Computed properties of Be3MnAu3Cd (R3)

Be3MnAu3Cd was derived from Be3MnAu3Hg (R3; itself made from AuBe by substitution) by replacing Hg by Cd.

The geometry is from PBEsol (VASP, 520 eV cutoff) under symmetry constraints. Single-point runs followed with r2SCAN (GPAW). Values from the machine-learned potential PET-OMat-S follow a separate relaxation.

Computing times, on virtual CPUs of a shared server
Method | k-points | One run
PBEsol (VASP) | 5×5×5 | not given
r2SCAN (GPAW) | 5×5×5 | 6.5 min on 8 CPUs
PET-OMat-S | n/a | under 1 s on 1 CPU
One run is the wall time to compute the 16-atom cell from scratch, at fixed geometry with those k-points, plus any analysis of its bands, orbitals and charges, which differs between methods.

A machine-learned potential finds that this structure, once disturbed, distorts and gains at least 25 meV per atom. The density of states is a broadened average over interpolated bands, and can be 20% or more from the value at the Fermi level itself. The formation energy's elemental references include antiferromagnetic fcc Mn. Bulk Be3MnAu3Cd was computed with one antiparallel order, which can lower its symmetry. At its relaxed geometry under PBEsol, the parallel order ends about 50 meV per magnetic atom higher, and no other order was tried.

data_Be3MnAu3Cd
_symmetry_space_group_name_H-M 'R3'
_symmetry_Int_Tables_number 146
_cell_length_a 7.091
_cell_length_b 7.091
_cell_length_c 7.624
_cell_angle_alpha 90
_cell_angle_beta 90
_cell_angle_gamma 120
loop_
_atom_site_label
_atom_site_fract_x
_atom_site_fract_y
_atom_site_fract_z
Be1 0.0042 0.3396 0.1027
Mn1 0 0 0.628
Au1 0.6538 0.0863 0.2661
Cd1 0 0 0.2656

Property | Method and value
Formation energy (eV/atom) | PBEsol gives 0.011, PET-OMat-S gives −0.005
Volume per atom (Å³) | PBEsol gives 13.83, PET-OMat-S gives 14.48
Density of states within 0.4 eV of E_F (states/eV per atom) | PBEsol gives 0.35, r2SCAN gives 0.26

It has no band gap in PBEsol.

At 0 K, PET-OMat-S finds it unstable against strain.